Relaxed structures: BaPd2Ga

In BaPd2Ga, every Ga atom was replaced by Si, Zn or Ge. Each began in the structure of BaPd2Ga, and the atoms and the lattice relaxed within its symmetry.

BaPd2Ga (R-3m), relaxed in LDA (GPAW):
{"group": "R-3m", "cell": {"a": 4.326, "c": 16.418}, "sites": [["Ba", "3a", 0, 0, 0], ["Ga", "3b", 0, 0, 0.5], ["Pd", "6c", 0, 0, 0.1979]]}

BaPd2Ga (R-3m), relaxed in BEEF-vdW (VASP):
{"group": "R-3m", "cell": {"a": 4.502, "c": 16.784}, "sites": [["Ba", "3a", 0, 0, 0], ["Ga", "3b", 0, 0, 0.5], ["Pd", "6c", 0, 0, 0.1989]]}

BaPd2Ga (R-3m), relaxed in r2SCAN+rVV10 (our DFT code):
{"group": "R-3m", "cell": {"a": 4.395, "c": 16.618}, "sites": [["Ba", "3a", 0, 0, 0], ["Ga", "3b", 0, 0, 0.5], ["Pd", "6c", 0, 0, 0.1973]]}

BaPd2Ga (R-3m), relaxed in HSEsol (our DFT code):
{"group": "R-3m", "cell": {"a": 4.393, "c": 16.469}, "sites": [["Ba", "3a", 0, 0, 0], ["Ga", "3b", 0, 0, 0.5], ["Pd", "6c", 0, 0, 0.1963]]}

BaPd2Ga (R-3m), relaxed in HSE06 (our DFT code):
{"group": "R-3m", "cell": {"a": 4.447, "c": 16.712}, "sites": [["Ba", "3a", 0, 0, 0], ["Ga", "3b", 0, 0, 0.5], ["Pd", "6c", 0, 0, 0.1959]]}

BaPd2Ga (R-3m), relaxed in optB88-vdW (CP2K):
{"group": "R-3m", "cell": {"a": 4.458, "c": 16.896}, "sites": [["Ba", "3a", 0, 0, 0], ["Ga", "3b", 0, 0, 0.5], ["Pd", "6c", 0, 0, 0.1986]]}

BaPd2Si (R-3m), relaxed in PBEsol (our DFT code):
{"group": "R-3m", "cell": {"a": 4.25, "c": 16.83}, "sites": [["Ba", "3a", 0, 0, 0], ["Pd", "6c", 0, 0, 0.1982], ["Si", "3b", 0, 0, 0.5]]}

BaPd2Si (R-3m), relaxed in BEEF-vdW (VASP):
{"group": "R-3m", "cell": {"a": 4.35, "c": 17.042}, "sites": [["Ba", "3a", 0, 0, 0], ["Pd", "6c", 0, 0, 0.1987], ["Si", "3b", 0, 0, 0.5]]}

BaPd2Si (R-3m), relaxed in r2SCAN+rVV10 (our DFT code):
{"group": "R-3m", "cell": {"a": 4.275, "c": 16.895}, "sites": [["Ba", "3a", 0, 0, 0], ["Pd", "6c", 0, 0, 0.1976], ["Si", "3b", 0, 0, 0.5]]}

BaPd2Si (R-3m), relaxed in HSEsol (our DFT code):
{"group": "R-3m", "cell": {"a": 4.272, "c": 16.66}, "sites": [["Ba", "3a", 0, 0, 0], ["Pd", "6c", 0, 0, 0.1966], ["Si", "3b", 0, 0, 0.5]]}

BaPd2Si (R-3m), relaxed in HSE06 (our DFT code):
{"group": "R-3m", "cell": {"a": 4.317, "c": 16.84}, "sites": [["Ba", "3a", 0, 0, 0], ["Pd", "6c", 0, 0, 0.1961], ["Si", "3b", 0, 0, 0.5]]}

BaPd2Si (R-3m), relaxed in optB88-vdW (CP2K):
{"group": "R-3m", "cell": {"a": 4.323, "c": 17.185}, "sites": [["Ba", "3a", 0, 0, 0], ["Pd", "6c", 0, 0, 0.1989], ["Si", "3b", 0, 0, 0.5]]}

BaPd2Zn (R-3m), relaxed in PBEsol (our DFT code) (doubtful: two programs disagree under PBEsol):
{"group": "R-3m", "cell": {"a": 4.406, "c": 16.099}, "sites": [["Ba", "3a", 0, 0, 0], ["Pd", "6c", 0, 0, 0.1967], ["Zn", "3b", 0, 0, 0.5]]}

BaPd2Zn (R-3m), relaxed in BEEF-vdW (VASP):
{"group": "R-3m", "cell": {"a": 4.542, "c": 16.414}, "sites": [["Ba", "3a", 0, 0, 0], ["Pd", "6c", 0, 0, 0.1988], ["Zn", "3b", 0, 0, 0.5]]}

BaPd2Zn (R-3m), relaxed in r2SCAN+rVV10 (our DFT code):
{"group": "R-3m", "cell": {"a": 4.416, "c": 16.239}, "sites": [["Ba", "3a", 0, 0, 0], ["Pd", "6c", 0, 0, 0.1971], ["Zn", "3b", 0, 0, 0.5]]}

BaPd2Zn (R-3m), relaxed in HSEsol (our DFT code):
{"group": "R-3m", "cell": {"a": 4.431, "c": 16.075}, "sites": [["Ba", "3a", 0, 0, 0], ["Pd", "6c", 0, 0, 0.1963], ["Zn", "3b", 0, 0, 0.5]]}

BaPd2Zn (R-3m), relaxed in HSE06 (our DFT code):
{"group": "R-3m", "cell": {"a": 4.494, "c": 16.307}, "sites": [["Ba", "3a", 0, 0, 0], ["Pd", "6c", 0, 0, 0.1958], ["Zn", "3b", 0, 0, 0.5]]}

BaPd2Zn (R-3m), relaxed in optB88-vdW (CP2K):
{"group": "R-3m", "cell": {"a": 4.484, "c": 16.563}, "sites": [["Ba", "3a", 0, 0, 0], ["Pd", "6c", 0, 0, 0.198], ["Zn", "3b", 0, 0, 0.5]]}

BaPd2Ge (R-3m), relaxed in LDA (GPAW):
{"group": "R-3m", "cell": {"a": 4.311, "c": 16.525}, "sites": [["Ba", "3a", 0, 0, 0], ["Ge", "3b", 0, 0, 0.5], ["Pd", "6c", 0, 0, 0.1975]]}

BaPd2Ge (R-3m), relaxed in BEEF-vdW (VASP):
{"group": "R-3m", "cell": {"a": 4.483, "c": 16.799}, "sites": [["Ba", "3a", 0, 0, 0], ["Ge", "3b", 0, 0, 0.5], ["Pd", "6c", 0, 0, 0.198]]}

BaPd2Ge (R-3m), relaxed in r2SCAN+rVV10 (our DFT code):
{"group": "R-3m", "cell": {"a": 4.384, "c": 16.622}, "sites": [["Ba", "3a", 0, 0, 0], ["Ge", "3b", 0, 0, 0.5], ["Pd", "6c", 0, 0, 0.1967]]}

BaPd2Ge (R-3m), relaxed in HSEsol (our DFT code):
{"group": "R-3m", "cell": {"a": 4.374, "c": 16.433}, "sites": [["Ba", "3a", 0, 0, 0], ["Ge", "3b", 0, 0, 0.5], ["Pd", "6c", 0, 0, 0.1957]]}

BaPd2Ge (R-3m), relaxed in HSE06 (our DFT code):
{"group": "R-3m", "cell": {"a": 4.424, "c": 16.636}, "sites": [["Ba", "3a", 0, 0, 0], ["Ge", "3b", 0, 0, 0.5], ["Pd", "6c", 0, 0, 0.1954]]}

BaPd2Ge (R-3m), relaxed in optB88-vdW (CP2K):
{"group": "R-3m", "cell": {"a": 4.459, "c": 16.942}, "sites": [["Ba", "3a", 0, 0, 0], ["Ge", "3b", 0, 0, 0.5], ["Pd", "6c", 0, 0, 0.1979]]}

BaPd2Si (R-3m), held on the lattice of BaPd2Ga, relaxed in r2SCAN (our DFT code) (doubtful: two programs disagree under PBEsol):
{"group": "R-3m", "cell": {"a": 4.419, "c": 16.769}, "sites": [["Ba", "3a", 0, 0, 0], ["Pd", "6c", 0, 0, 0.1937], ["Si", "3b", 0, 0, 0.5]]}

BaPd2Si (R-3m), held on the lattice of BaPd2Ga, relaxed in PBEsol (our DFT code) (doubtful: two programs disagree under PBEsol):
{"group": "R-3m", "cell": {"a": 4.382, "c": 16.459}, "sites": [["Ba", "3a", 0, 0, 0], ["Pd", "6c", 0, 0, 0.1947], ["Si", "3b", 0, 0, 0.5]]}

BaPd2Si (R-3m), held on the lattice of BaPd2Ga, relaxed in BEEF-vdW (VASP):
{"group": "R-3m", "cell": {"a": 4.502, "c": 16.782}, "sites": [["Ba", "3a", 0, 0, 0], ["Pd", "6c", 0, 0, 0.1952], ["Si", "3b", 0, 0, 0.5]]}

BaPd2Si (R-3m), held on the lattice of BaPd2Ga, relaxed in r2SCAN+rVV10 (our DFT code):
{"group": "R-3m", "cell": {"a": 4.395, "c": 16.618}, "sites": [["Ba", "3a", 0, 0, 0], ["Pd", "6c", 0, 0, 0.1945], ["Si", "3b", 0, 0, 0.5]]}

BaPd2Si (R-3m), held on the lattice of BaPd2Ga, relaxed in HSEsol (our DFT code):
{"group": "R-3m", "cell": {"a": 4.393, "c": 16.467}, "sites": [["Ba", "3a", 0, 0, 0], ["Pd", "6c", 0, 0, 0.1934], ["Si", "3b", 0, 0, 0.5]]}

BaPd2Si (R-3m), held on the lattice of BaPd2Ga, relaxed in HSE06 (our DFT code):
{"group": "R-3m", "cell": {"a": 4.447, "c": 16.712}, "sites": [["Ba", "3a", 0, 0, 0], ["Pd", "6c", 0, 0, 0.1929], ["Si", "3b", 0, 0, 0.5]]}

BaPd2Si (R-3m), held on the lattice of BaPd2Ga, relaxed in optB88-vdW (CP2K):
{"group": "R-3m", "cell": {"a": 4.458, "c": 16.899}, "sites": [["Ba", "3a", 0, 0, 0], ["Pd", "6c", 0, 0, 0.1958], ["Si", "3b", 0, 0, 0.5]]}
